Computed properties of Pt2Ru2GeSi (R3m)

Pt2Ru2GeSi was modelled from Pt2Pd2GeSi (Cm; itself made from Pt2Si by substitution) by replacing Pd by Ru.

How was it computed?
The geometry is from PBEsol (420 eV cutoff) under symmetry constraints. Values from the machine-learned potential SevenNet-l3i5 and r2SCAN+rVV10 follow a separate relaxation.

Computing times, on virtual CPUs of a shared Intel Xeon (Granite Rapids) server
Method | k-points | One run
PBEsol | 9×9×2 | 2.2 min on 2 CPUs
r2SCAN+rVV10 | 9×9×2 | 2.5 min on 2 CPUs
SevenNet-l3i5 | n/a | under 1 s on 1 CPU
One run is the wall time to compute the 12-atom cell from scratch, at fixed geometry with those k-points, plus any analysis of its bands, orbitals and charges, which differs between methods.

The density of states is a broadened average over interpolated bands, and can be 20% or more from the value at the Fermi level itself.

Where are the atoms?
Trigonal, R3m (No. 160, hexagonal axes), with a = 4.013 Å, c = 39.401 Å
Si 3a (0, 0, 0.2501), 3a (0, 0, 0.5013)
Ge 3a (0, 0, 0.9963), 3a (0, 0, 0.7522)
Ru 3a (0, 0, 0.9339), 3a (0, 0, 0.3099), 3a (0, 0, 0.1888), 3a (0, 0, 0.4402)
Pt 3a (0, 0, 0.5625), 3a (0, 0, 0.8156), 3a (0, 0, 0.6872), 3a (0, 0, 0.0620)

What is known of its stability?
At 0 K, SevenNet-l3i5 finds no imaginary vibration in a supercell of 48 atoms.

What does the calculation predict?
Method | Formation energy (eV/atom) | Volume per atom (Å³) | Bulk modulus (GPa) | Density of states within 0.4 eV of E_F (states/eV per atom)
PBEsol | −0.316 | 15.27 | n/a | 0.75
SevenNet-l3i5 | −0.327 | 15.96 | 197 | n/a
r2SCAN+rVV10 | −0.344 | 15.31 | n/a | 0.69

It has no band gap in PBEsol, and the states at the Fermi level are mainly Ru d.